Relaxed structures: BaSrCoNiO5

Biaxial strain was applied to BaSrCoNiO5 in the (100) plane. Positive strain is tensile. Indices refer to the conventional cell of the ordered crystal (Pmmm). On the tetragonal axes of the simpler crystal in which Ba and Sr aren't told apart, (100) is of the type {001}. The atoms and the rest of the lattice relaxed, so that the only stress is the imposed one.

BaSrCoNiO5 (Pmmm), -1.5% biaxial strain in the (100) plane, spin-polarized, relaxed in PBE (VASP):
{"group": "Pmmm", "cell": {"a": 3.814, "b": 5.495, "c": 5.511}, "sites": [["Ba", "1c", 0, 0, 0.5], ["Co", "1b", 0.5, 0, 0], ["Ni", "1h", 0.5, 0.5, 0.5], ["O", "1a", 0, 0, 0], ["O", "4v", 0.5, 0.2667, 0.2554], ["Sr", "1e", 0, 0.5, 0]]}

BaSrCoNiO5 (Pmmm), -3% biaxial strain in the (100) plane, spin-polarized, relaxed in PBE (VASP):
{"group": "Pmmm", "cell": {"a": 3.878, "b": 5.411, "c": 5.427}, "sites": [["Ba", "1c", 0, 0, 0.5], ["Co", "1b", 0.5, 0, 0], ["Ni", "1h", 0.5, 0.5, 0.5], ["O", "1a", 0, 0, 0], ["O", "4v", 0.5, 0.2644, 0.2536], ["Sr", "1e", 0, 0.5, 0]]}

BaSrCoNiO5 (Pmmm), -4.5% biaxial strain in the (100) plane, spin-polarized, relaxed in PBE (VASP):
{"group": "Pmmm", "cell": {"a": 3.954, "b": 5.328, "c": 5.343}, "sites": [["Ba", "1c", 0, 0, 0.5], ["Co", "1b", 0.5, 0, 0], ["Ni", "1h", 0.5, 0.5, 0.5], ["O", "1a", 0, 0, 0], ["O", "4v", 0.5, 0.2615, 0.2513], ["Sr", "1e", 0, 0.5, 0]]}

BaSrCoNiO5 (Pmmm), -4.5% biaxial strain in the (100) plane, other dimensions held, spin-polarized, relaxed in PBE (VASP):
{"group": "Pmmm", "cell": {"a": 3.762, "b": 5.328, "c": 5.343}, "sites": [["Ba", "1c", 0, 0, 0.5], ["Co", "1b", 0.5, 0, 0], ["Ni", "1h", 0.5, 0.5, 0.5], ["O", "1a", 0, 0, 0], ["O", "4v", 0.5, 0.2637, 0.2514], ["Sr", "1e", 0, 0.5, 0]]}
